Relaxed structures: ScPdSi

In ScPdSi, one Sc atom in 9 was replaced by Y or Ta. All runs used one cell of 27 atoms, in which the atoms and the lattice relaxed.

ScPdSi (P31m), relaxed in r2SCAN+SOC:
{"group": "P31m", "cell": {"a": 6.566, "c": 3.939}, "sites": [["Pd", "3c", 0, 0.2482, 0.4997], ["Sc", "3c", 0, 0.5738, 0], ["Si", "1a", 0, 0, 0], ["Si", "2b", "1/3", "2/3", 0.5004]]}

ScPdSi (P31m), relaxed in HSE03:
{"group": "P31m", "cell": {"a": 6.579, "c": 3.923}, "sites": [["Pd", "3c", 0, 0.248, 0.4996], ["Sc", "3c", 0, 0.5736, 0], ["Si", "1a", 0, 0, 0.0001], ["Si", "2b", "1/3", "2/3", 0.5004]]}

ScPdSi (P31m), relaxed in HSE06:
{"group": "P31m", "cell": {"a": 6.572, "c": 3.924}, "sites": [["Pd", "3c", 0, 0.2478, 0.4996], ["Sc", "3c", 0, 0.5732, 0], ["Si", "1a", 0, 0, 0.0001], ["Si", "2b", "1/3", "2/3", 0.5005]]}

Y substituting for Sc in ScPdSi (P31m), 1 in 9, relaxed in r2SCAN:
27
Lattice="3.2896 5.7294 3.9626 -6.5793 0 3.9627 3.2896 -5.7294 3.9626" pbc="T T T"
Pd -1.639 0 1.943
Pd 0.815 -1.418 1.981
Pd 0.815 1.418 1.981
Si -0.091 0 3.95
Sc 1.902 -3.312 3.98
Sc -1.399 -2.452 3.957
Si -6.533 0 3.969
Sc -3.738 0 3.965
Y 2.787 0 3.975
Sc -1.399 2.452 3.957
Sc 1.902 3.312 3.98
Si -0.001 -3.829 5.938
Si -3.279 -1.955 5.918
Pd -1.629 0 5.909
Si -3.279 1.955 5.918
Si -0.001 3.829 5.938
Si 3.311 -1.947 5.983
Pd 0.806 -1.432 5.962
Pd 4.963 0 6.014
Pd 0.806 1.432 5.962
Si 3.311 1.947 5.983
Sc -1.401 -2.467 7.915
Si -0.053 0 7.924
Sc 2.771 0 7.911
Sc -1.401 2.467 7.915
Pd 0.827 -1.406 9.884
Pd 0.827 1.406 9.884

Y substituting for Sc in ScPdSi (P31m), 1 in 9, relaxed in PBEsol:
27
Lattice="3.2644 5.683 3.9335 -6.5288 0 3.9336 3.2644 -5.683 3.9335" pbc="T T T"
Pd -1.624 0 1.928
Pd 0.808 -1.404 1.968
Pd 0.808 1.404 1.968
Sc -1.387 -2.428 3.928
Si -6.483 0 3.938
Sc -3.714 0 3.933
Si -0.081 0 3.922
Y 2.768 0 3.946
Sc -1.387 2.428 3.928
Sc 1.889 -3.283 3.95
Sc 1.889 3.283 3.95
Si -0.001 -3.796 5.895
Si -3.255 -1.936 5.874
Si 3.285 -1.929 5.941
Pd 0.799 -1.418 5.918
Pd -1.616 0 5.867
Pd 0.799 1.418 5.918
Si -3.255 1.936 5.874
Si 3.285 1.929 5.941
Si -0.001 3.796 5.895
Pd 4.924 0 5.968
Sc -1.391 -2.445 7.857
Si -0.053 0 7.866
Sc 2.748 0 7.856
Sc -1.391 2.445 7.857
Pd 0.818 -1.394 9.811
Pd 0.818 1.394 9.811

Y substituting for Sc in ScPdSi (P31m), 1 in 9, relaxed in r2SCAN+SOC:
27
Lattice="3.2904 5.7293 3.9611 -6.5807 0 3.9609 3.2904 -5.7293 3.9611" pbc="T T T"
Pd -1.639 0 1.942
Pd 0.815 -1.417 1.981
Pd 0.815 1.417 1.981
Si -0.089 0 3.948
Sc 1.903 -3.312 3.978
Sc -1.399 -2.451 3.955
Si -6.534 0 3.967
Sc -3.741 0 3.963
Y 2.788 0 3.974
Sc -1.399 2.451 3.955
Sc 1.903 3.312 3.978
Si -0.001 -3.829 5.936
Si -3.28 -1.955 5.915
Pd -1.628 0 5.907
Si -3.28 1.955 5.915
Si -0.001 3.829 5.936
Si 3.312 -1.947 5.981
Pd 0.806 -1.432 5.96
Pd 4.964 0 6.011
Pd 0.806 1.432 5.96
Si 3.312 1.947 5.981
Sc -1.401 -2.467 7.912
Si -0.052 0 7.921
Sc 2.771 0 7.908
Sc -1.401 2.467 7.912
Pd 0.827 -1.406 9.88
Pd 0.827 1.406 9.88

Y substituting for Sc in ScPdSi (P31m), 1 in 9, relaxed in HSE03:
27
Lattice="3.2973 5.7422 3.9421 -6.5945 0 3.942 3.2973 -5.7422 3.9421" pbc="T T T"
Pd -1.641 0 1.92
Pd 0.817 -1.418 1.976
Pd 0.817 1.418 1.976
Sc -1.402 -2.455 3.935
Si -6.54 0 3.948
Sc -3.743 0 3.943
Si -0.087 0 3.927
Sc -1.402 2.455 3.935
Sc 1.905 -3.317 3.961
Y 2.795 0 3.958
Sc 1.905 3.317 3.961
Si -0.003 -3.837 5.907
Si -3.286 -1.959 5.888
Pd 0.808 -1.436 5.935
Pd -1.629 0 5.874
Pd 0.808 1.436 5.935
Si -3.286 1.959 5.888
Si -0.003 3.837 5.907
Si 3.321 -1.952 5.952
Pd 4.975 0 5.996
Si 3.321 1.952 5.952
Sc -1.406 -2.476 7.875
Si -0.061 0 7.883
Sc 2.772 0 7.869
Sc -1.406 2.476 7.875
Pd 0.827 -1.407 9.826
Pd 0.827 1.407 9.826

Y substituting for Sc in ScPdSi (P31m), 1 in 9, relaxed in HSE06:
27
Lattice="3.295 5.7383 3.9396 -6.5898 0 3.9394 3.295 -5.7383 3.9396" pbc="T T T"
Pd -1.639 0 1.912
Pd 0.816 -1.415 1.978
Pd 0.816 1.415 1.978
Sc -1.403 -2.454 3.932
Si -6.53 0 3.946
Sc -3.736 0 3.94
Si -0.087 0 3.924
Sc -1.403 2.454 3.932
Sc 1.904 -3.314 3.959
Y 2.796 0 3.957
Sc 1.904 3.314 3.959
Si -0.004 -3.835 5.902
Si -3.283 -1.958 5.885
Si 3.319 -1.952 5.949
Pd 0.807 -1.434 5.932
Pd -1.626 0 5.869
Pd 0.807 1.434 5.932
Si -3.283 1.958 5.885
Si 3.319 1.952 5.949
Si -0.004 3.835 5.902
Pd 4.972 0 5.999
Sc -1.406 -2.478 7.87
Si -0.066 0 7.878
Sc 2.768 0 7.863
Sc -1.406 2.478 7.87
Pd 0.825 -1.404 9.816
Pd 0.825 1.404 9.816

Ta substituting for Sc in ScPdSi (P31m), 1 in 9, relaxed in r2SCAN:
27
Lattice="3.3016 5.6598 3.8951 -6.6023 0 3.8944 3.3016 -5.6598 3.8951" pbc="T T T"
Pd 0.779 -1.467 1.875
Pd 0.779 1.467 1.875
Pd -1.647 0 2.033
Sc 1.872 -3.23 3.882
Sc -1.391 -2.383 3.908
Sc -3.857 0 3.893
Si 0.175 0 3.881
Ta 2.756 0 3.854
Sc -1.391 2.383 3.908
Sc 1.872 3.23 3.882
Si 3.271 -1.805 5.794
Pd -1.603 0 5.802
Si 3.271 1.805 5.794
Pd -2.482 -4.213 5.887
Si 0.001 -3.761 5.86
Si -3.33 -1.816 5.866
Pd 0.823 -1.417 5.888
Pd 0.823 1.417 5.888
Si -3.33 1.816 5.866
Si 0.001 3.761 5.86
Pd -2.482 4.213 5.887
Sc -1.394 -2.355 7.786
Si 0.09 0 7.829
Sc 2.87 0 7.819
Si 6.527 0 7.779
Sc -1.394 2.355 7.786
Pd -1.596 0 9.676

Ta substituting for Sc in ScPdSi (P31m), 1 in 9, relaxed in PBEsol:
27
Lattice="3.2774 5.6217 3.8665 -6.5542 0 3.866 3.2774 -5.6217 3.8665" pbc="T T T"
Pd 0.776 -1.451 1.865
Pd 0.776 1.451 1.865
Pd -1.631 0 2.017
Ta 2.741 0 3.829
Sc 1.859 -3.209 3.856
Sc -1.38 -2.369 3.879
Sc -3.829 0 3.867
Si 0.16 0 3.853
Sc -1.38 2.369 3.879
Sc 1.859 3.209 3.856
Pd -2.465 -4.189 5.843
Si 0 -3.74 5.818
Si -3.304 -1.813 5.818
Si 3.251 -1.8 5.756
Pd 0.817 -1.407 5.839
Pd -1.592 0 5.759
Pd 0.817 1.407 5.839
Si -3.304 1.813 5.818
Si 3.251 1.8 5.756
Si 0 3.74 5.818
Pd -2.465 4.189 5.843
Sc -1.383 -2.337 7.728
Si 6.479 0 7.727
Sc -1.383 2.337 7.728
Si 0.084 0 7.765
Sc 2.84 0 7.759
Pd -1.586 0 9.607

Ta substituting for Sc in ScPdSi (P31m), 1 in 9, relaxed in r2SCAN+SOC:
27
Lattice="3.3018 5.6615 3.8924 -6.6026 0 3.8916 3.3018 -5.6615 3.8924" pbc="T T T"
Pd 0.778 -1.468 1.872
Pd 0.778 1.468 1.872
Pd -1.647 0 2.033
Sc 1.872 -3.23 3.88
Sc -1.39 -2.384 3.905
Sc -3.859 0 3.89
Si 0.175 0 3.877
Ta 2.756 0 3.851
Sc -1.39 2.384 3.905
Sc 1.872 3.23 3.88
Si 3.271 -1.805 5.791
Pd -1.603 0 5.797
Si 3.271 1.805 5.791
Pd -2.483 -4.214 5.884
Si 0.001 -3.761 5.857
Si -3.331 -1.816 5.862
Pd 0.823 -1.417 5.884
Pd 0.823 1.417 5.884
Si -3.331 1.816 5.862
Si 0.001 3.761 5.857
Pd -2.483 4.214 5.884
Sc -1.393 -2.354 7.781
Si 0.093 0 7.824
Sc 2.873 0 7.815
Si 6.524 0 7.773
Sc -1.393 2.354 7.781
Pd -1.595 0 9.667

Ta substituting for Sc in ScPdSi (P31m), 1 in 9, relaxed in HSE03:
27
Lattice="3.3086 5.6783 3.8747 -6.6137 0 3.8718 3.3086 -5.6783 3.8747" pbc="T T T"
Pd 0.773 -1.48 1.851
Pd 0.773 1.48 1.851
Pd -1.652 0 2.044
Ta 2.765 0 3.825
Sc 1.876 -3.234 3.862
Sc -1.389 -2.393 3.887
Sc -3.874 0 3.868
Si 0.193 0 3.857
Sc -1.389 2.393 3.887
Sc 1.876 3.234 3.862
Pd -1.603 0 5.737
Si 0.005 -3.77 5.83
Si -3.337 -1.817 5.831
Si 3.276 -1.801 5.762
Si -3.337 1.817 5.831
Si 3.276 1.801 5.762
Si 0.005 3.77 5.83
Pd -2.486 -4.222 5.862
Pd 0.826 -1.419 5.869
Pd 0.826 1.419 5.869
Pd -2.486 4.222 5.862
Sc -1.392 -2.36 7.743
Si 6.523 0 7.738
Sc -1.392 2.36 7.743
Si 0.093 0 7.796
Sc 2.886 0 7.787
Pd -1.591 0 9.62

Ta substituting for Sc in ScPdSi (P31m), 1 in 9, relaxed in HSE06:
27
Lattice="3.3061 5.6763 3.8714 -6.6089 0 3.8687 3.3061 -5.6763 3.8714" pbc="T T T"
Pd 0.771 -1.481 1.846
Pd 0.771 1.481 1.846
Pd -1.651 0 2.049
Ta 2.762 0 3.818
Sc 1.874 -3.231 3.859
Sc -1.388 -2.394 3.884
Sc -3.873 0 3.864
Si 0.194 0 3.853
Sc -1.388 2.394 3.884
Sc 1.874 3.231 3.859
Pd -1.6 0 5.724
Si 0.006 -3.767 5.826
Si -3.335 -1.815 5.825
Si 3.272 -1.798 5.756
Si -3.335 1.815 5.825
Si 3.272 1.798 5.756
Si 0.006 3.767 5.826
Pd -2.484 -4.221 5.861
Pd 0.824 -1.416 5.867
Pd 0.824 1.416 5.867
Pd -2.484 4.221 5.861
Sc -1.392 -2.358 7.735
Si 6.512 0 7.732
Sc -1.392 2.358 7.735
Si 0.096 0 7.793
Sc 2.892 0 7.784
Pd -1.587 0 9.608
